Relaxed structures: Mg2SnSiN4

Films of Mg2SnSiN4 with (100) faces were cut to different thicknesses. Each has the bulk's composition, and bare surfaces. The in-plane lattice was held at the bulk's, and all atoms relaxed.

The (100) surface of Mg2SnSiN4 (I-4), 4.7 Å film, relaxed in PBEsol (VASP):
16
Lattice="8.7984 0 0 0 4.7108 0 0 0 17.4315" pbc="T T F"
Mg 4.767 2.446 7.457
N 4.256 4.626 7.494
Sn 2.05 4.577 7.617
N 6.972 2.404 7.688
N 1.58 2.502 7.673
Mg 6.828 4.653 7.741
N 0.033 0.337 7.964
Si 8.708 2.072 8.135
Si 4.309 0.283 9.296
N 4.432 2.019 9.468
Mg 2.429 2.413 9.69
N 2.573 4.662 9.744
Sn 6.45 2.49 9.814
N 5.979 4.564 9.758
N 8.655 2.441 9.937
Mg 0.367 4.62 9.975

The (100) surface of Mg2SnSiN4 (I-4), 7.1 Å film, relaxed in PBEsol (VASP):
24
Lattice="8.7984 0 0 0 4.7108 0 0 0 19.7869" pbc="T T F"
N 7.384 2.767 6.72
N 1.308 1.524 6.767
Sn 2.267 4.569 7.344
Mg 6.859 4.553 7.505
Si 8.797 2.267 7.575
Mg 4.204 2.512 7.7
N 0.908 3.424 8.558
N 7.805 1.247 8.657
N 5.419 3.71 8.831
N 3.435 1.021 8.852
Mg 0.093 0 9.893
Si 4.414 0 9.893
Mg 2.113 2.355 9.893
Sn 6.589 2.355 9.893
N 3.435 3.69 10.935
N 5.419 1.001 10.956
N 7.805 3.464 11.129
N 0.908 1.287 11.229
Mg 4.204 2.199 12.087
Si 8.797 2.443 12.212
Mg 6.859 0.158 12.281
Sn 2.267 0.142 12.443
N 1.308 3.187 13.02
N 7.384 1.944 13.067

The (100) surface of Mg2SnSiN4 (I-4), 9.4 Å film, relaxed in PBEsol (VASP):
32
Lattice="8.7984 0 0 0 4.7108 0 0 0 22.1423" pbc="T T F"
N 7.052 2.645 6.767
N 1.237 1.72 6.903
Sn 2.081 4.687 7.396
Mg 5.062 2.303 7.526
Si 8.524 2.245 7.578
Mg 6.972 4.5 7.596
N 0.66 3.517 8.509
N 3.602 1.026 8.604
N 7.835 1.181 8.81
N 5.524 3.699 8.919
Mg 2.113 2.328 9.598
Si 4.45 0.013 9.809
Sn 6.644 2.325 10.022
Mg 8.733 4.644 10.113
N 3.321 3.705 10.704
N 5.375 1.002 10.961
N 0.976 1.354 11.181
N 7.72 3.361 11.438
Mg 4.334 2.423 12.03
Sn 2.245 0.031 12.12
Si 0.051 2.343 12.334
Mg 6.512 0.028 12.544
N 1.125 3.368 13.223
N 3.436 1.175 13.332
N 8.001 1.329 13.539
N 5.06 3.55 13.633
Mg 2.573 2.566 14.546
Mg 0.663 0.052 14.617
Si 4.125 0.11 14.564
Sn 6.48 2.379 14.746
N 5.636 0.636 15.239
N 2.652 4.421 15.375

The (100) surface of Mg2SnSiN4 (I-4), 11.8 Å film, relaxed in PBEsol (VASP):
40
Lattice="8.7984 0 0 0 4.7108 0 0 0 24.4977" pbc="T T F"
N 7.024 2.668 6.818
N 1.202 1.715 6.88
Sn 2.105 4.693 7.34
Mg 5.014 2.335 7.548
Si 8.51 2.251 7.595
Mg 6.925 4.528 7.628
N 0.735 3.485 8.479
N 3.568 1.025 8.616
N 7.839 1.182 8.837
N 5.483 3.727 8.951
Mg 2.184 2.346 9.643
Si 4.398 0.028 9.848
Sn 6.617 2.341 10.02
Mg 0.074 4.681 10.055
N 3.334 3.708 10.809
N 5.282 1.077 10.971
N 1.106 1.362 11.202
N 7.835 3.4 11.299
Sn 2.252 0 12.249
Mg 6.527 0 12.249
Si 0.087 2.355 12.249
Mg 4.232 2.355 12.249
N 7.835 1.31 13.198
N 1.106 3.349 13.296
N 5.282 3.634 13.527
N 3.334 1.003 13.689
Mg 0.074 0.03 14.443
Sn 6.617 2.37 14.478
Si 4.398 4.683 14.65
Mg 2.184 2.365 14.855
N 5.483 0.984 15.547
N 7.839 3.529 15.661
N 3.568 3.686 15.882
N 0.735 1.226 16.019
Mg 6.925 0.183 16.869
Mg 5.014 2.375 16.949
Si 8.51 2.46 16.903
Sn 2.105 0.018 17.157
N 1.202 2.996 17.618
N 7.024 2.043 17.68
